Relaxed structures: Sr4HgSn2

In Sr4HgSn2, one Sn atom in 8 was replaced by Al, Sb or Bi. All runs used one cell of 28 atoms, in which the atoms and the lattice relaxed.

Sr4HgSn2 (R-3m), relaxed in r2SCAN (our DFT code):
{"group": "R-3m", "cell": {"a": 5.682, "c": 27.803}, "sites": [["Hg", "3a", 0, 0, 0], ["Sn", "6c", 0, 0, 0.2486], ["Sr", "6c", 0, 0, 0.1242], ["Sr", "6c", 0, 0, 0.3744]]}

Sr4HgSn2 (R-3m), relaxed in PBEsol (our DFT code):
{"group": "R-3m", "cell": {"a": 5.609, "c": 27.411}, "sites": [["Hg", "3a", 0, 0, 0], ["Sn", "6c", 0, 0, 0.2492], ["Sr", "6c", 0, 0, 0.1243], ["Sr", "6c", 0, 0, 0.3745]]}

Sr4HgSn2 (R-3m), relaxed in r2SCAN+rVV10 (our DFT code):
{"group": "R-3m", "cell": {"a": 5.647, "c": 27.632}, "sites": [["Hg", "3a", 0, 0, 0], ["Sn", "6c", 0, 0, 0.2488], ["Sr", "6c", 0, 0, 0.1243], ["Sr", "6c", 0, 0, 0.3744]]}

Sr4HgSn2 (R-3m), relaxed in HSE12s (our DFT code):
{"group": "R-3m", "cell": {"a": 5.699, "c": 27.895}, "sites": [["Hg", "3a", 0, 0, 0], ["Sn", "6c", 0, 0, 0.2491], ["Sr", "6c", 0, 0, 0.1248], ["Sr", "6c", 0, 0, 0.3749]]}

Sr4HgSn2 (R-3m), relaxed in HSE06 (VASP):
{"group": "R-3m", "cell": {"a": 5.683, "c": 27.86}, "sites": [["Hg", "3a", 0, 0, 0], ["Sn", "6c", 0, 0, 0.2491], ["Sr", "6c", 0, 0, 0.1249], ["Sr", "6c", 0, 0, 0.3749]]}

Al substituting for Sn in Sr4HgSn2 (R-3m), 1 in 8, spin-polarized, relaxed in r2SCAN (our DFT code):
{"group": "R3m", "cell": {"a": 11.353, "c": 27.804}, "sites": [["Al", "3a", 0, 0, 0.7478], ["Hg", "3a", 0, 0, 0.9978], ["Hg", "9b", 0.1729, 0.3458, 0.337], ["Sn", "3a", 0, 0, 0.2465], ["Sn", "9b", 0.1674, 0.3348, 0.582], ["Sn", "9b", 0.1675, 0.335, 0.0847], ["Sr", "3a", 0, 0, 0.1235], ["Sr", "3a", 0, 0, 0.3731], ["Sr", "3a", 0, 0, 0.6242], ["Sr", "3a", 0, 0, 0.8746], ["Sr", "9b", 0.0014, 0.5007, 0.1245], ["Sr", "9b", 0.0014, 0.5007, 0.8763], ["Sr", "9b", 0.1681, 0.3362, 0.9589], ["Sr", "9b", 0.1681, 0.3362, 0.7076]]}

Al substituting for Sn in Sr4HgSn2 (R-3m), 1 in 8, spin-polarized, relaxed in PBEsol (our DFT code):
{"group": "R3m", "cell": {"a": 11.201, "c": 27.41}, "sites": [["Al", "3a", 0, 0, 0.7465], ["Hg", "3a", 0, 0, 0.9978], ["Hg", "9b", 0.1731, 0.3462, 0.3366], ["Sn", "3a", 0, 0, 0.247], ["Sn", "9b", 0.1676, 0.3352, 0.5828], ["Sn", "9b", 0.1677, 0.3354, 0.0842], ["Sr", "3a", 0, 0, 0.1234], ["Sr", "3a", 0, 0, 0.3731], ["Sr", "3a", 0, 0, 0.6237], ["Sr", "3a", 0, 0, 0.8744], ["Sr", "9b", 0.0018, 0.5009, 0.8762], ["Sr", "9b", 0.1668, 0.3336, 0.458], ["Sr", "9b", 0.1676, 0.3352, 0.708], ["Sr", "9b", 0.1682, 0.3363, 0.9588]]}

Al substituting for Sn in Sr4HgSn2 (R-3m), 1 in 8, spin-polarized, relaxed in r2SCAN+rVV10 (our DFT code):
{"group": "R3m", "cell": {"a": 11.283, "c": 27.629}, "sites": [["Al", "3a", 0, 0, 0.7475], ["Hg", "3a", 0, 0, 0.9977], ["Hg", "9b", 0.1728, 0.3455, 0.3369], ["Sn", "3a", 0, 0, 0.2466], ["Sn", "9b", 0.1674, 0.3349, 0.5822], ["Sn", "9b", 0.1675, 0.335, 0.0845], ["Sr", "3a", 0, 0, 0.1235], ["Sr", "3a", 0, 0, 0.3731], ["Sr", "3a", 0, 0, 0.6241], ["Sr", "3a", 0, 0, 0.8744], ["Sr", "9b", 0.0013, 0.5006, 0.1246], ["Sr", "9b", 0.0015, 0.5007, 0.8762], ["Sr", "9b", 0.1681, 0.3362, 0.7077], ["Sr", "9b", 0.1681, 0.3362, 0.9588]]}

Sb substituting for Sn in Sr4HgSn2 (R-3m), 1 in 8, spin-polarized, relaxed in r2SCAN (our DFT code):
{"group": "R3m", "cell": {"a": 11.331, "c": 27.764}, "sites": [["Hg", "3a", 0, 0, 0.0015], ["Hg", "9b", 0.0091, 0.5045, 0.998], ["Sb", "3a", 0, 0, 0.7532], ["Sn", "3a", 0, 0, 0.2512], ["Sn", "9b", 0.001, 0.5005, 0.2484], ["Sn", "9b", 0.0015, 0.5008, 0.7513], ["Sr", "3a", 0, 0, 0.1254], ["Sr", "3a", 0, 0, 0.3762], ["Sr", "3a", 0, 0, 0.6256], ["Sr", "3a", 0, 0, 0.877], ["Sr", "9b", 0.0003, 0.5001, 0.3742], ["Sr", "9b", 0.0016, 0.5008, 0.1244], ["Sr", "9b", 0.0026, 0.5013, 0.6252], ["Sr", "9b", 0.1668, 0.3336, 0.2085]]}

Sb substituting for Sn in Sr4HgSn2 (R-3m), 1 in 8, spin-polarized, relaxed in PBEsol (our DFT code):
{"group": "R3m", "cell": {"a": 11.186, "c": 27.363}, "sites": [["Hg", "3a", 0, 0, 0.0018], ["Hg", "9b", 0.0101, 0.505, 0.9979], ["Sb", "3a", 0, 0, 0.7528], ["Sn", "3a", 0, 0, 0.2521], ["Sn", "9b", 0.0014, 0.5007, 0.2489], ["Sn", "9b", 0.0018, 0.5009, 0.7506], ["Sr", "3a", 0, 0, 0.1256], ["Sr", "3a", 0, 0, 0.3767], ["Sr", "3a", 0, 0, 0.6259], ["Sr", "3a", 0, 0, 0.8769], ["Sr", "9b", 0.001, 0.5005, 0.1243], ["Sr", "9b", 0.001, 0.5005, 0.3743], ["Sr", "9b", 0.0029, 0.5015, 0.625], ["Sr", "9b", 0.1669, 0.3338, 0.2083]]}

Sb substituting for Sn in Sr4HgSn2 (R-3m), 1 in 8, spin-polarized, relaxed in r2SCAN+rVV10 (our DFT code):
{"group": "R3m", "cell": {"a": 11.26, "c": 27.586}, "sites": [["Hg", "3a", 0, 0, 0.0016], ["Hg", "9b", 0.0093, 0.5047, 0.998], ["Sb", "3a", 0, 0, 0.753], ["Sn", "3a", 0, 0, 0.2515], ["Sn", "9b", 0.0012, 0.5006, 0.2485], ["Sn", "9b", 0.0016, 0.5008, 0.7511], ["Sr", "3a", 0, 0, 0.1256], ["Sr", "3a", 0, 0, 0.3764], ["Sr", "3a", 0, 0, 0.6257], ["Sr", "3a", 0, 0, 0.8769], ["Sr", "9b", 0.0006, 0.5003, 0.3743], ["Sr", "9b", 0.0013, 0.5007, 0.1244], ["Sr", "9b", 0.0027, 0.5014, 0.6251], ["Sr", "9b", 0.1668, 0.3335, 0.2084]]}

Bi substituting for Sn in Sr4HgSn2 (R-3m), 1 in 8, spin-polarized, relaxed in r2SCAN (our DFT code):
{"group": "R3m", "cell": {"a": 11.352, "c": 27.816}, "sites": [["Bi", "3a", 0, 0, 0.7529], ["Hg", "3a", 0, 0, 0.0013], ["Hg", "9b", 0.0076, 0.5038, 0.9984], ["Sn", "3a", 0, 0, 0.2509], ["Sn", "9b", 0.0006, 0.5003, 0.2484], ["Sn", "9b", 0.0016, 0.5008, 0.7513], ["Sr", "3a", 0, 0, 0.1252], ["Sr", "3a", 0, 0, 0.3757], ["Sr", "3a", 0, 0, 0.6241], ["Sr", "3a", 0, 0, 0.8779], ["Sr", "9b", 0.0001, 0.5, 0.8753], ["Sr", "9b", 0.002, 0.501, 0.6253], ["Sr", "9b", 0.0058, 0.5029, 0.1248], ["Sr", "9b", 0.1678, 0.3356, 0.7072]]}

Bi substituting for Sn in Sr4HgSn2 (R-3m), 1 in 8, spin-polarized, relaxed in PBEsol (our DFT code):
{"group": "R3m", "cell": {"a": 11.207, "c": 27.421}, "sites": [["Bi", "3a", 0, 0, 0.7525], ["Hg", "3a", 0, 0, 0.0015], ["Hg", "9b", 0.0082, 0.5041, 0.9983], ["Sn", "3a", 0, 0, 0.2516], ["Sn", "9b", 0.0009, 0.5005, 0.2489], ["Sn", "9b", 0.0018, 0.5009, 0.7506], ["Sr", "3a", 0, 0, 0.1254], ["Sr", "3a", 0, 0, 0.376], ["Sr", "3a", 0, 0, 0.6242], ["Sr", "3a", 0, 0, 0.8778], ["Sr", "9b", 0.0001, 0.5001, 0.8753], ["Sr", "9b", 0.0021, 0.5011, 0.6251], ["Sr", "9b", 0.0055, 0.5027, 0.1248], ["Sr", "9b", 0.1675, 0.335, 0.7073]]}

Bi substituting for Sn in Sr4HgSn2 (R-3m), 1 in 8, spin-polarized, relaxed in r2SCAN+rVV10 (our DFT code):
{"group": "R3m", "cell": {"a": 11.28, "c": 27.637}, "sites": [["Bi", "3a", 0, 0, 0.7528], ["Hg", "3a", 0, 0, 0.0014], ["Hg", "9b", 0.0078, 0.5039, 0.9983], ["Sn", "3a", 0, 0, 0.2512], ["Sn", "9b", 0.0007, 0.5004, 0.2485], ["Sn", "9b", 0.0017, 0.5009, 0.7511], ["Sr", "3a", 0, 0, 0.1254], ["Sr", "3a", 0, 0, 0.3759], ["Sr", "3a", 0, 0, 0.6242], ["Sr", "3a", 0, 0, 0.8778], ["Sr", "9b", 0, 0.5, 0.8752], ["Sr", "9b", 0.0022, 0.5011, 0.6252], ["Sr", "9b", 0.0055, 0.5028, 0.1248], ["Sr", "9b", 0.1676, 0.3352, 0.7072]]}

Bi substituting for Sn in Sr4HgSn2 (R-3m), 1 in 8, spin-polarized, relaxed in HSE12s (our DFT code):
{"group": "R3m", "cell": {"a": 11.386, "c": 27.929}, "sites": [["Bi", "3a", 0, 0, 0.7523], ["Hg", "3a", 0, 0, 0.001], ["Hg", "9b", 0.0081, 0.5041, 0.9982], ["Sn", "3a", 0, 0, 0.2516], ["Sn", "9b", 0.0006, 0.5003, 0.2491], ["Sn", "9b", 0.002, 0.501, 0.7508], ["Sr", "3a", 0, 0, 0.1263], ["Sr", "3a", 0, 0, 0.3757], ["Sr", "3a", 0, 0, 0.6241], ["Sr", "3a", 0, 0, 0.8765], ["Sr", "9b", 0.0014, 0.5007, 0.8748], ["Sr", "9b", 0.002, 0.501, 0.6248], ["Sr", "9b", 0.0046, 0.5023, 0.1254], ["Sr", "9b", 0.1675, 0.335, 0.7078]]}

Bi substituting for Sn in Sr4HgSn2 (R-3m), 1 in 8, spin-polarized, relaxed in HSE06 (VASP):
{"group": "R3m", "cell": {"a": 11.352, "c": 27.899}, "sites": [["Bi", "3a", 0, 0, 0.7521], ["Hg", "3a", 0, 0, 0.001], ["Hg", "9b", 0.0077, 0.5038, 0.9983], ["Sn", "3a", 0, 0, 0.2517], ["Sn", "9b", 0.0005, 0.5002, 0.2491], ["Sn", "9b", 0.0021, 0.5011, 0.7507], ["Sr", "3a", 0, 0, 0.1264], ["Sr", "3a", 0, 0, 0.3757], ["Sr", "3a", 0, 0, 0.624], ["Sr", "3a", 0, 0, 0.8764], ["Sr", "9b", 0.0016, 0.5008, 0.8747], ["Sr", "9b", 0.0019, 0.501, 0.6247], ["Sr", "9b", 0.0047, 0.5024, 0.1256], ["Sr", "9b", 0.1675, 0.335, 0.7078]]}
